Relaxed structures from a DFT study of S on O's site in GeO2 (P42/mnm); neutral

They can include metastable forms, forms that only their symmetry keeps from distorting, and reference structures, such as a clean host or a free molecule. Many lattices were held, and may come from another functional.

A supercell with the defect (24 Ge, 47 O and 1 S atoms), relaxed in r2SCAN:
72
Lattice="-8.8416 0 0 0 -8.8416 0 -4.4208 -4.4208 8.6625" pbc="T T T"
O -3.075 -7.485 0
S -7.764 -7.343 0
O -1.346 -5.774 0
O -5.703 -5.742 0
Ge -8.825 -4.414 0
Ge -4.404 -4.417 0
O -3.101 -3.086 0
O -7.495 -3.042 0
O -1.433 -1.45 0
O -5.788 -1.328 0
Ge -0.145 -0.234 0
Ge -4.414 -0.003 0
Ge -2.21 -6.642 1.45
O -0.883 -3.565 1.442
O -3.56 -0.873 1.443
O -0.967 -8.088 1.477
O -5.237 -7.969 1.462
Ge -6.518 -6.56 1.533
O -3.549 -5.274 1.458
O -7.913 -5.158 1.488
O -5.281 -3.562 1.453
Ge -2.251 -2.255 1.466
Ge -6.626 -2.217 1.455
O -8.033 -0.932 1.475
O -10.204 -10.223 2.89
O -5.765 -10.183 2.885
Ge -8.847 -8.841 2.894
Ge -4.404 -8.844 2.894
O -7.482 -7.472 2.917
O -3.085 -7.47 2.902
O -10.168 -5.784 2.878
Ge -8.838 -4.395 2.894
Ge -4.407 -4.409 2.898
O -7.483 -3.051 2.914
O -3.091 -3.077 2.892
O -5.73 -5.755 2.95
Ge -6.621 -11.038 4.336
O -7.966 -9.682 4.328
O -3.556 -9.696 4.328
O -9.7 -7.979 4.329
O -5.29 -7.991 4.333
Ge -11.042 -6.617 4.327
O -7.976 -5.275 4.334
O -3.545 -5.262 4.335
O -9.711 -3.57 4.33
O -5.279 -3.558 4.334
Ge -2.222 -2.219 4.31
Ge -6.643 -6.64 4.353
O -10.151 -10.176 5.713
O -3.062 -7.472 5.749
O -3.062 -3.051 5.746
O -5.748 -10.204 5.785
Ge -8.828 -8.83 5.765
Ge -4.418 -8.816 5.769
O -7.511 -7.499 5.771
O -10.186 -5.762 5.778
O -5.783 -5.802 5.773
Ge -8.824 -4.424 5.768
Ge -4.427 -4.421 5.768
O -7.505 -3.049 5.761
Ge -10.939 -10.982 7.129
O -5.387 -12.508 7.186
O -9.657 -12.391 7.201
Ge -6.631 -11.063 7.213
O -7.97 -9.696 7.205
O -12.336 -9.583 7.175
O -9.701 -7.982 7.21
O -5.304 -7.986 7.221
Ge -6.672 -6.676 7.197
Ge -11.047 -6.638 7.208
O -12.455 -5.353 7.188
O -7.981 -5.294 7.219

A supercell with the defect (64 Ge, 127 O and 1 S atoms), relaxed in r2SCAN:
192
Lattice="-8.8416 -8.8416 0 8.8416 -8.8416 0 0 -8.8416 11.55" pbc="T T T"
S 1.093 -16.202 0
O -1.339 -14.618 0
Ge -4.408 -13.264 0
Ge 4.427 -13.254 0
Ge 0.023 -13.246 0
O -3.072 -11.906 0
O 1.354 -11.88 0
O 5.746 -11.934 0
O -5.799 -10.167 0
O -1.351 -10.184 0
O 3.08 -10.195 0
Ge -4.411 -8.838 0
Ge 0.001 -8.838 0
Ge 4.42 -8.846 0
O -3.066 -7.486 0
O 1.355 -7.487 0
O 5.766 -7.489 0
O -1.358 -5.77 0
O 3.076 -5.769 0
O -5.709 -5.74 0
Ge -0.006 -4.43 0
O 1.349 -3.077 0
O -1.436 -1.461 0
Ge -0.152 -0.238 0
Ge -2.207 -15.485 1.447
O -3.551 -14.12 1.443
O -5.273 -12.4 1.439
O -0.867 -12.396 1.44
Ge -6.63 -11.065 1.448
Ge -2.207 -11.051 1.439
O -3.561 -9.706 1.443
O 0.865 -9.69 1.443
O 5.28 -9.711 1.449
O -0.858 -7.977 1.443
O 3.566 -7.984 1.442
Ge -2.211 -6.629 1.449
Ge 2.215 -6.63 1.439
O 0.858 -5.281 1.442
O -0.872 -3.573 1.449
O -0.965 -16.934 1.48
Ge 2.32 -15.399 1.543
O 0.927 -14.005 1.491
O 3.562 -12.401 1.463
Ge 6.587 -11.099 1.48
Ge 2.215 -11.045 1.451
O -8.043 -9.789 1.477
O -5.235 -7.964 1.467
O -3.556 -5.274 1.463
Ge -0.007 -17.689 2.901
O -3.09 -16.315 2.897
O 1.359 -16.321 2.93
O -1.329 -14.629 2.88
Ge -4.414 -13.261 2.883
Ge 0.002 -13.236 2.895
Ge 4.435 -13.247 2.909
O -7.476 -11.934 2.895
O -3.069 -11.907 2.884
O 1.347 -11.874 2.906
O 5.761 -11.92 2.919
O -5.78 -10.186 2.884
O -1.35 -10.189 2.884
O 3.079 -10.185 2.892
O 7.477 -10.224 2.904
Ge -4.408 -8.847 2.896
Ge 0.002 -8.838 2.885
Ge 4.424 -8.838 2.89
O -3.06 -7.491 2.897
O 1.354 -7.487 2.879
O -1.347 -5.772 2.892
O 3.075 -5.769 2.878
Ge 0.002 -4.425 2.891
O 3.107 -14.596 2.964
O 0.854 -18.547 4.338
O -0.865 -16.833 4.34
O 3.566 -16.824 4.34
Ge -2.206 -15.47 4.329
O -3.552 -14.114 4.326
O 0.867 -14.109 4.341
O 5.292 -14.114 4.349
O -5.274 -12.4 4.325
O -0.863 -12.403 4.334
O 3.566 -12.394 4.348
O 7.983 -12.408 4.337
Ge -6.631 -11.053 4.33
Ge -2.209 -11.05 4.322
Ge 2.216 -11.04 4.338
O -3.559 -9.702 4.334
O 0.862 -9.691 4.33
O 5.282 -9.699 4.337
O -0.859 -7.981 4.328
O 3.56 -7.982 4.33
Ge -2.205 -6.629 4.337
Ge 2.214 -6.629 4.314
O 0.861 -5.283 4.329
Ge 2.195 -15.485 4.376
Ge 6.638 -11.048 4.353
O 1.346 -7.493 5.749
O 1.353 -20.747 5.772
O -1.347 -19.034 5.789
Ge -4.418 -17.678 5.773
Ge -0.002 -17.684 5.784
Ge 4.423 -17.678 5.778
O -3.067 -16.328 5.772
O 1.346 -16.334 5.801
O 5.775 -16.328 5.778
O -5.77 -14.615 5.757
O -1.343 -14.617 5.77
O 3.072 -14.615 5.793
Ge -8.836 -13.262 5.773
Ge -4.418 -13.26 5.765
Ge 0.006 -13.262 5.777
Ge 4.424 -13.26 5.785
O -3.067 -11.907 5.765
O 1.353 -11.906 5.778
O 5.775 -11.907 5.785
O -5.771 -10.187 5.769
O -1.347 -10.192 5.762
O 3.071 -10.187 5.781
Ge -0.002 -8.843 5.766
O -1.343 -5.775 5.78
O -0.863 -21.244 7.216
Ge -2.209 -19.892 7.228
Ge 2.216 -19.881 7.212
O -3.559 -18.543 7.217
O 0.862 -18.533 7.22
O -5.276 -16.824 7.21
O -0.859 -16.823 7.222
O 3.56 -16.824 7.22
Ge -6.647 -15.485 7.174
Ge -2.206 -15.47 7.213
Ge 2.214 -15.471 7.236
Ge 6.636 -15.47 7.222
O -7.975 -14.109 7.209
O -3.549 -14.113 7.202
O 0.861 -14.125 7.221
O 5.289 -14.114 7.225
O -5.275 -12.394 7.202
O -0.859 -12.408 7.213
O 3.568 -12.4 7.225
Ge 2.211 -11.053 7.22
Ge -2.203 -11.048 7.197
O -3.559 -9.699 7.213
O 0.854 -9.705 7.212
O -0.865 -7.991 7.21
O 1.347 -20.716 8.644
O -7.483 -16.321 8.62
O -5.735 -14.596 8.586
Ge -4.407 -13.247 8.641
O -3.08 -11.92 8.631
O -1.365 -10.223 8.646
Ge -0.007 -8.847 8.649
Ge 0.002 -22.078 8.655
O -3.069 -20.749 8.666
O -1.35 -19.031 8.666
O 3.079 -19.026 8.658
Ge -4.408 -17.688 8.654
Ge 0.001 -17.68 8.665
Ge 4.424 -17.679 8.66
O -3.06 -16.332 8.653
O 1.354 -16.328 8.671
O 5.752 -16.316 8.653
O -1.347 -14.614 8.658
O 3.075 -14.61 8.672
O 7.513 -14.629 8.67
Ge 0.002 -13.267 8.66
Ge 4.428 -13.261 8.667
O 1.365 -11.934 8.655
O 3.062 -10.186 8.666
Ge -6.522 -15.399 10.007
O 0.927 -22.847 10.059
O -0.867 -21.237 10.11
O 3.562 -21.242 10.087
Ge -2.207 -19.892 10.111
Ge 2.215 -19.886 10.099
O 5.28 -18.553 10.101
O -3.561 -18.548 10.108
O 0.864 -18.532 10.107
O 7.878 -16.933 10.071
O -5.235 -16.806 10.083
O -0.858 -16.819 10.107
O 3.566 -16.826 10.108
Ge -2.211 -15.47 10.101
Ge 2.215 -15.472 10.111
Ge 6.635 -15.485 10.103
O -3.556 -14.116 10.087
O 0.858 -14.123 10.108
O 5.29 -14.12 10.107
O -0.872 -12.415 10.101
O 3.569 -12.4 10.111
Ge -2.255 -11.099 10.07
Ge 2.212 -11.065 10.102
O 0.799 -9.789 10.073

A supercell with the defect (24 Ge, 47 O and 1 S atoms), relaxed in HSE06:
72
Lattice="-8.834 0 0 0 -8.834 0 -4.417 -4.417 8.6365" pbc="T T T"
O -3.067 -7.478 0
S -7.758 -7.328 0
O -1.343 -5.77 0
O -5.697 -5.737 0
Ge -8.814 -4.41 0
Ge -4.398 -4.413 0
O -3.094 -3.081 0
O -7.484 -3.037 0
O -1.427 -1.445 0
O -5.78 -1.328 0
Ge -0.14 -0.231 0
Ge -4.406 -0.003 0
Ge -2.205 -6.636 1.446
O -5.271 -3.559 1.449
O -0.878 -3.561 1.437
O -3.555 -0.871 1.439
O -0.955 -8.077 1.473
O -5.229 -7.964 1.457
Ge -6.508 -6.556 1.528
O -3.544 -5.269 1.453
O -7.908 -5.154 1.484
Ge -2.245 -2.252 1.461
Ge -6.617 -2.214 1.45
O -8.022 -0.926 1.47
O -10.194 -10.214 2.881
O -5.758 -10.175 2.876
Ge -8.836 -8.832 2.886
Ge -4.397 -8.836 2.886
O -7.469 -7.464 2.91
O -3.077 -7.463 2.893
O -10.159 -5.778 2.87
O -5.723 -5.75 2.939
Ge -8.827 -4.39 2.885
Ge -4.4 -4.404 2.888
O -3.084 -3.073 2.882
O -7.473 -3.046 2.904
Ge -6.613 -11.028 4.323
O -7.959 -9.673 4.315
O -3.551 -9.686 4.315
O -9.686 -7.972 4.317
O -5.279 -7.983 4.321
Ge -11.029 -6.611 4.314
Ge -6.634 -6.633 4.34
O -7.967 -5.269 4.322
O -3.542 -5.256 4.322
O -9.696 -3.566 4.317
O -5.27 -3.555 4.32
Ge -2.217 -2.216 4.296
O -10.141 -10.167 5.698
Ge -8.817 -8.821 5.748
O -3.055 -7.463 5.733
O -7.493 -3.046 5.744
O -3.053 -3.047 5.727
O -5.743 -10.195 5.767
Ge -4.411 -8.807 5.752
O -7.5 -7.491 5.754
O -10.175 -5.757 5.76
O -5.777 -5.797 5.756
Ge -8.814 -4.42 5.751
Ge -4.419 -4.415 5.751
Ge -10.925 -10.975 7.108
O -5.372 -12.493 7.164
O -9.645 -12.381 7.18
Ge -6.622 -11.053 7.191
O -7.961 -9.686 7.184
O -12.327 -9.573 7.153
O -9.687 -7.975 7.188
O -5.295 -7.979 7.2
Ge -6.663 -6.67 7.176
Ge -11.034 -6.632 7.186
O -12.439 -5.343 7.167
O -7.972 -5.288 7.198

A supercell with the defect (24 Ge, 47 O and 1 S atoms), relaxed in PBEsol:
72
Lattice="-8.8986 0 0 0 -8.8986 0 -4.4493 -4.4493 8.7285" pbc="T T T"
O -3.093 -7.531 0
S -7.886 -7.321 0
O -5.731 -5.79 0
O -1.366 -5.801 0
Ge -8.879 -4.436 0.001
Ge -4.427 -4.448 0
O -3.118 -3.098 0.001
O -7.544 -3.049 0
O -1.432 -1.458 0
O -5.818 -1.344 0
Ge -0.119 -0.243 0
Ge -4.435 -0.009 0
O -0.966 -8.143 1.486
O -5.278 -8.035 1.467
Ge -2.221 -6.686 1.461
Ge -6.556 -6.614 1.537
O -3.568 -5.306 1.47
O -7.955 -5.177 1.499
O -5.311 -3.591 1.463
O -0.886 -3.587 1.454
Ge -2.26 -2.268 1.478
Ge -6.66 -2.235 1.467
O -8.066 -0.925 1.488
O -3.576 -0.875 1.455
O -10.263 -10.291 2.912
O -5.794 -10.254 2.908
Ge -8.9 -8.895 2.917
Ge -4.429 -8.903 2.917
O -7.527 -7.517 2.938
O -3.105 -7.513 2.922
O -10.228 -5.825 2.899
Ge -8.891 -4.421 2.915
Ge -4.433 -4.439 2.919
O -7.529 -3.064 2.937
O -3.109 -3.092 2.914
O -5.763 -5.8 2.968
Ge -2.233 -2.232 4.344
Ge -6.661 -11.108 4.37
O -3.574 -9.755 4.363
O -8.014 -9.741 4.362
O -9.761 -8.034 4.363
O -5.322 -8.046 4.365
Ge -11.109 -6.659 4.359
Ge -6.682 -6.682 4.384
O -8.022 -5.305 4.366
O -3.565 -5.292 4.367
O -9.771 -3.597 4.364
O -5.312 -3.585 4.365
O -5.781 -10.273 5.829
O -10.213 -10.25 5.762
Ge -8.883 -8.889 5.81
Ge -4.442 -8.871 5.813
O -7.557 -7.542 5.814
O -3.078 -7.514 5.792
O -10.244 -5.804 5.82
O -5.814 -5.842 5.817
Ge -8.878 -4.454 5.811
Ge -4.451 -4.445 5.812
O -7.554 -3.064 5.807
O -3.079 -3.067 5.79
Ge -11.005 -11.066 7.191
O -12.409 -9.633 7.23
O -12.516 -5.375 7.241
O -5.414 -3.691 7.242
O -9.727 -12.486 7.262
Ge -6.67 -11.135 7.268
O -8.017 -9.755 7.259
O -9.759 -8.039 7.266
O -5.335 -8.037 7.275
Ge -11.109 -6.683 7.261
Ge -6.709 -6.718 7.251
O -8.025 -5.324 7.273
